Relaxed structures: Ti2SiGe

In strained Ti2SiGe, one Ge atom in 8 was replaced by Al or Ga. All runs used one cell of 32 atoms, in which the atoms and the lattice normal to the strained plane relaxed.

Ti2SiGe (Pmmm), under -1.2% of biaxial strain in the (100) plane (on the ordered crystal's own axes), relaxed in PBE:
{"group": "Pmmm", "cell": {"a": 3.709, "b": 3.745, "c": 4.393}, "sites": [["Ge", "1h", 0.5, 0.5, 0.5], ["Si", "1e", 0, 0.5, 0], ["Ti", "1b", 0.5, 0, 0], ["Ti", "1c", 0, 0, 0.5]]}

Al substituting for Ge in Ti2SiGe (Pmmm), under -1.2% of biaxial strain in the (100) plane (on the ordered crystal's own axes), 1 in 8, relaxed in PBE:
{"group": "Fmmm", "cell": {"a": 8.787, "b": 14.889, "c": 14.982}, "sites": [["Al", "4a", 0, 0, 0], ["Ge", "4b", 0, 0, 0.5], ["Ge", "8c", 0, 0.25, 0.25], ["Ge", "8h", 0, 0.2469, 0], ["Ge", "8i", 0, 0, 0.2537], ["Si", "16k", 0.25, 0.1264, 0.25], ["Si", "16o", 0.2301, 0.1224, 0], ["Ti", "16j", 0.25, 0.25, 0.1234], ["Ti", "16m", 0, 0.1251, 0.1297], ["Ti", "16m", 0, 0.1262, 0.3782], ["Ti", "16n", 0.2477, 0, 0.1265]]}

Ga substituting for Ge in Ti2SiGe (Pmmm), under -1.2% of biaxial strain in the (100) plane (on the ordered crystal's own axes), 1 in 8, relaxed in PBE:
{"group": "Fmmm", "cell": {"a": 8.787, "b": 14.87, "c": 14.982}, "sites": [["Ga", "4a", 0, 0, 0], ["Ge", "4b", 0, 0, 0.5], ["Ge", "8c", 0, 0.25, 0.25], ["Ge", "8h", 0, 0.2486, 0], ["Ge", "8i", 0, 0, 0.2521], ["Si", "16k", 0.25, 0.1252, 0.25], ["Si", "16o", 0.2394, 0.1243, 0], ["Ti", "16j", 0.25, 0.25, 0.1247], ["Ti", "16m", 0, 0.1254, 0.3769], ["Ti", "16m", 0, 0.1255, 0.1276], ["Ti", "16n", 0.2476, 0, 0.1252]]}
